Relaxed structures: InAl2BSb4

In InAl2BSb4, one B atom in 4 was replaced by Be or Si. All runs used one cell of 32 atoms, in which the atoms and the lattice relaxed.

Be substituting for B in InAl2BSb4 (R3m), 1 in 4, relaxed in LDA:
{"group": "R3m", "cell": {"a": 8.42, "c": 42.2}, "sites": [["Al", "3a", 0, 0, 0.004], ["Al", "3a", 0, 0, 0.2511], ["Al", "9b", 0.0003, 0.5002, 0.2529], ["Al", "9b", 0.0069, 0.5035, 0.0041], ["B", "9b", 0.1732, 0.3465, 0.082], ["Be", "3a", 0, 0, 0.7469], ["In", "3a", 0, 0, 0.4981], ["In", "9b", 0.0027, 0.5013, 0.4981], ["Sb", "3a", 0, 0, 0.067], ["Sb", "3a", 0, 0, 0.3127], ["Sb", "3a", 0, 0, 0.5635], ["Sb", "3a", 0, 0, 0.8026], ["Sb", "9b", 0, 0.5, 0.8021], ["Sb", "9b", 0.0011, 0.5005, 0.5633], ["Sb", "9b", 0.0019, 0.5009, 0.3155], ["Sb", "9b", 0.0123, 0.5062, 0.0667]]}

Si substituting for B in InAl2BSb4 (R3m), 1 in 4, relaxed in LDA:
{"group": "R3m", "cell": {"a": 8.55, "c": 41.733}, "sites": [["Al", "3a", 0, 0, 0.0059], ["Al", "3a", 0, 0, 0.2491], ["Al", "9b", 0.0072, 0.5036, 0.0025], ["Al", "9b", 0.1676, 0.3352, 0.5859], ["B", "9b", 0.1755, 0.351, 0.0833], ["In", "3a", 0, 0, 0.4995], ["In", "9b", 0.1682, 0.3364, 0.8298], ["Sb", "3a", 0, 0, 0.0693], ["Sb", "3a", 0, 0, 0.3116], ["Sb", "3a", 0, 0, 0.5656], ["Sb", "3a", 0, 0, 0.8047], ["Sb", "9b", 0.0025, 0.5013, 0.5629], ["Sb", "9b", 0.0389, 0.5194, 0.0659], ["Sb", "9b", 0.1677, 0.3354, 0.6495], ["Sb", "9b", 0.1696, 0.3393, 0.137], ["Si", "3a", 0, 0, 0.7434]]}
